Trigonal Au2In3Ag from first principles

Au2In3Ag was derived from Au2In3Sn (R3m; itself made from AuIn2 by substitution) by replacing Sn by Ag.

Method
Structure relaxed by PBEsol in the program VASP. Relaxed separately: the machine-learned potential PET-OMAD-S.

Computing times, on virtual CPUs of a shared server
Method | k-points | One run
PBEsol (VASP) | 10×10×10 | 2.6 min on 2 CPUs
PET-OMAD-S | n/a | under 1 s on 1 CPU
One run is the wall time to compute the 6-atom cell from scratch, at fixed geometry with those k-points, plus any analysis of its bands, orbitals and charges, which differs between methods.

The density of states is a broadened average over interpolated bands, and can be 20% or more from the value at the Fermi level itself.

Structure
Trigonal, R3m (No. 160, hexagonal axes), with a = 4.556 Å, c = 22.350 Å
In 3a (0, 0, 0.1195), 3a (0, 0, 0.6314), 3a (0, 0, 0.8736)
Ag 3a (0, 0, 0.3761)
Au 3a (0, 0, 0.9975), 3a (0, 0, 0.5020)

Properties
Method | Formation energy (eV/atom) | Volume per atom (Å³) | Bulk modulus (GPa) | Density of states at E_F (states/eV per atom)
PBEsol | −0.175 | 22.32 | n/a | 0.33
PET-OMAD-S | −0.157 | 22.43 | 74 | n/a

It has no band gap in PBEsol.

Stability
At 0 K, PET-OMAD-S finds no imaginary vibration in a supercell of 48 atoms.